Trigonal HfTi2W2N5 from first principles

HfTi2W2N5 was modelled from HfTi2Nb2N5 (R-3m; itself made from TiN by substitution) by replacing Nb by W.

Method
PBEsol: plane-wave DFT (VASP), gave the structure
PET-OMAD-S: machine-learned potential, relaxed for itself

Computing times, on virtual CPUs of a shared server
Method | k-points | One run
PBEsol (VASP) | 11×11×11 | 3.1 min on 4 CPUs
r2SCAN (VASP) | 11×11×11 | 4.9 min on 6 CPUs
PET-OMAD-S | n/a | 1.3 s on 1 CPU
One run is the wall time to compute the 10-atom cell from scratch, at fixed geometry with those k-points, plus any analysis of its bands, orbitals and charges, which differs between methods.

A machine-learned potential finds that this structure, once disturbed, distorts and gains at least 66 meV per atom. The density of states is a broadened average over interpolated bands, and can be 20% or more from the value at the Fermi level itself.

Properties
Method | Formation energy (eV/atom) | Volume per atom (Å³) | Bulk modulus (GPa) | Density of states at E_F (states/eV per atom)
PBEsol | −1.172 | 9.99 | n/a | 0.52
PET-OMAD-S | −1.158 | 10.04 | 271 | n/a

It has no band gap in PBEsol, and the states at the Fermi level are mainly W d and Ti d. With 14×14×14 k-points in place of 11×11×11, PBEsol gives a density of states at E_F of 0.46 states/eV per atom.

Stability
At 0 K, PET-OMAD-S finds it unstable, with imaginary vibration in a supercell of 40 atoms (down to 213i cm⁻¹).

Structure
The crystal is trigonal (R-3m). Its primitive cell in POSCAR format:
HfTi2W2N5
1.0
1.5039 0 2.6049
-3.0078 0 0
1.5039 -12.7507 -0.8683
N Ti W Hf
5 2 2 1
Direct
0.2976 0.5952 0.8928
0.9017 0.8034 0.7051
0.5 0 0.5
0.0983 0.1966 0.2949
0.7024 0.4048 0.1072
0.5998 0.1995 0.7993
0.4002 0.8005 0.2007
0.2032 0.4064 0.6095
0.7968 0.5936 0.3905
0 0 0